Crystal record: In4AlGaP2As4 (P1)

In4AlGaP2As4 was built from In2GaPAs2 (Cm; itself made from InAs by substitution) by replacing 50% of the Ga by Al in an ordered pattern.

How was it computed?
The geometry is from PBEsol (our DFT code, 420 eV cutoff). Single-point runs followed with the hybrid PBE0@PBE (GPAW). Values from the machine-learned potential SevenNet-l3i5 follow a separate relaxation.

Computing times, on virtual CPUs of a shared Intel Xeon (Granite Rapids) server
Method | k-points | One run
PBEsol (our DFT code) | 4×4×4 | 4.7 min on 1 CPU
r2SCAN (our DFT code) | 4×4×4 | 2.7 min on 2 CPUs
PBE0@PBE (GPAW) | 2×2×2 | not given
SevenNet-l3i5 | n/a | under 1 s on 1 CPU
One run is the wall time to compute the 12-atom cell from scratch, at fixed geometry with those k-points, plus any analysis of its bands, orbitals and charges, which differs between methods.

The formation energy's elemental references include orthorhombic P.

Where are the atoms?
The crystal is triclinic (P1). Its primitive cell in extended XYZ format, in Å:
12
Lattice="2.0752 -6.8698 0.0007 -2.0755 -4.367 -5.3213 4.1505 2.5029 -5.3218" pbc="T T T"
P 0 -7.379 -3.571
P 2.075 -0.507 -3.569
Al 0 -5.056 -3.983
Ga 4.15 -5.057 -3.983
As 2.077 -4.439 -5.193
As 2.073 -1.937 -10.515
As 0 -3.788 -1.885
As 2.075 -8.157 -7.204
In -0.001 -1.186 -2.254
In 2.076 -5.555 -7.577
In 2.078 -1.86 -5.729
In -0.002 -8.733 -5.73

What is known of its stability?
At 0 K, PBEsol finds no imaginary vibration at the zone centre.

What does the calculation predict?
Method | Band gap (eV) | Formation energy (eV/atom) | Volume per atom (Å³) | Bulk modulus (GPa)
PBEsol | 0.35 | −0.262 | 25.29 | 64
PBE0@PBE | 1.83 | n/a | n/a | n/a
SevenNet-l3i5 | n/a | −0.318 | 26.53 | 56

In PBEsol the gap is direct in this ordered cell; the conduction edge is mainly In s and As s. r2SCAN in our DFT code disagrees on the formation energy, giving −0.440 eV/atom. The tight-binding model GFN1-xTB has no result, as it failed a test of convergence.